Crystal record: HfGeSi2O8 (Imm2)

This crystal was built from SnGeSi2O8 (Imm2; itself made from GeO2 by substitution) by replacing Sn by Hf.

Method
We optimised the atoms and lattice with plane-wave PBEsol in GPAW, keeping the symmetry. We then ran the hybrid HSE06@PBE (GPAW) on the result. For comparison we relaxed it with the machine-learned potential SevenNet-l3i5+D3(BJ).

Computing times, on virtual CPUs of a shared server
Method | k-points | One run
PBEsol (GPAW) | 6×6×6 | 2.8 min on 4 CPUs
mBJ (VASP) | 6×6×6 | not given
HSE06@PBE (GPAW) | 4×4×4 | 7.6 min on 4 CPUs
SevenNet-l3i5+D3(BJ) | n/a | 1.1 s on 1 CPU
One run is the wall time to compute the 12-atom cell from scratch, at fixed geometry with those k-points, plus any analysis of its bands, orbitals and charges, which differs between methods.

A machine-learned potential finds that this structure, once disturbed, distorts and gains at least 11 meV per atom.

Structure
{"space_group": "Imm2 (No. 44)", "abc_angstrom": [6.167, 6.395, 5.806], "angles": [90, 90, 90], "sites": [["O", "4d", 0, 0.316, 0.9855], ["O", "4c", 0.1958, 0, 0.7196], ["O", "4d", 0, 0.3128, 0.5108], ["O", "4c", 0.2003, 0, 0.2809], ["Si", "2b", 0.5, 0, 0.2574], ["Si", "2a", 0, 0, 0.5009], ["Ge", "2b", 0, 0.5, 0.2451], ["Hf", "2a", 0, 0, 0.003]]}

Properties
Property | Method and value
Band gap (eV) | PBEsol gives 2.66, HSE06@PBE gives 4.57
Formation energy (eV/atom) | PBEsol gives −2.547, SevenNet-l3i5+D3(BJ) gives −2.564
Volume per atom (Å³) | PBEsol gives 9.54, SevenNet-l3i5+D3(BJ) gives 9.48
Harmonic-mean electron mass (m_e) | PBEsol gives 0.371
Harmonic-mean hole mass (m_e) | PBEsol gives 1.55

In PBEsol the gap is direct; the valence edge is mainly O p; the conduction edge is mainly Ge s and O s.

Stability
At 0 K, SevenNet-l3i5+D3(BJ) finds it unstable, with imaginary vibration at the zone centre (down to 176i cm⁻¹).